Relaxed structures: Hf4SSe6Te

One point defect at a time was put into Hf4SSe6Te: Se vacancy (site 1 of 6); Se vacancy (site 2 of 6); Te interstitial. The perfect cell has 24 atoms. Its lattice was held, and the atoms relaxed.

A neutral Se vacancy (site 1 of 6) in Hf4SSe6Te (Pm), 24-atom cell, spin-polarized, relaxed in PBE+D3(BJ) (VASP):
23
Lattice="-6.4253 3.715 0.0004 6.4253 3.715 -0.0004 0.0004 -3.715 -12.3243" pbc="T T T"
Se 1.103 -1.854 -10.804
Se -2.126 0 -10.802
Se 4.29 0 -10.788
Se 1.103 1.854 -10.804
Te -1.097 1.85 -7.929
Te 5.328 1.865 -7.929
Se 2.122 0 -7.706
Se 2.149 3.715 -7.625
Hf 0.022 0 -6.079
Hf 3.142 1.804 -6.113
Hf -3.283 1.911 -6.113
Hf -0.001 3.715 -6.045
Se 1.038 1.836 -4.479
Se -5.387 1.879 -4.479
Se -2.185 3.715 -4.496
Se -4.269 3.715 -1.653
Se 2.175 3.715 -1.668
S -1.041 1.854 -1.462
S -1.041 5.576 -1.462
Hf 0.004 0 -0.071
Hf -3.174 1.858 -0.077
Hf 3.252 1.857 -0.077
Hf 0.006 3.715 -0.09

A neutral Se vacancy (site 2 of 6) in Hf4SSe6Te (Pm), 24-atom cell, spin-polarized, relaxed in PBE+D3(BJ) (VASP):
23
Lattice="-6.4253 3.715 0.0004 6.4253 3.715 -0.0004 0.0004 -3.715 -12.3243" pbc="T T T"
Se 1.146 -1.851 -10.798
Se 4.292 0 -10.797
Se 1.146 1.851 -10.798
Te -1.127 1.832 -7.966
Te 5.298 1.883 -7.966
Se 2.118 0 -7.656
Se 2.119 3.715 -7.665
Hf -3.278 1.858 -6.059
Hf 3.147 1.857 -6.06
Hf -0.016 3.715 -6.085
Hf -0.002 0 -6.039
Se -2.162 0 -4.497
Se -5.414 1.844 -4.483
Se 1.011 1.871 -4.483
Se -2.157 3.715 -4.514
Se 2.169 3.715 -1.697
Se -4.239 3.715 -1.648
S -1.03 1.884 -1.429
S -1.03 5.545 -1.429
Hf 0.012 0 -0.061
Hf -3.178 1.824 -0.112
Hf 3.248 1.891 -0.112
Hf 0.087 3.715 -0.09

A neutral Te interstitial in Hf4SSe6Te (Pm), 24-atom cell, relaxed in PBE+D3(BJ) (VASP):
25
Lattice="-6.4253 3.715 0.0004 6.4253 3.715 -0.0004 0.0004 -3.715 -12.3243" pbc="T T T"
Hf -3.229 -1.785 -12.292
Hf -0.005 0.155 -11.76
Se 1.177 -1.945 -10.768
Se 4.29 0.03 -10.683
Se -2.306 0.065 -10.67
Se 1.192 2.057 -10.601
Te -0.988 -1.789 -8.032
Te -1.016 1.94 -7.987
Se 2.233 0.056 -7.759
Se 2.214 3.809 -7.729
Hf 3.269 1.927 -6.196
Hf 0.112 0.058 -6.145
Hf -3.174 1.944 -6.124
Hf 0.112 3.785 -6.121
Se -2.047 0.059 -4.655
Se 1.165 1.916 -4.597
Se -2.069 3.814 -4.591
Se -5.3 1.932 -4.532
Te -0.61 2.257 -1.817
Se 1.643 3.625 -1.567
Se -4.192 3.683 -1.617
S 4.183 3.998 -1.622
S -0.886 5.329 -1.202
Hf 3.279 2.034 -0.179
Hf -0.106 0.051 -0.121
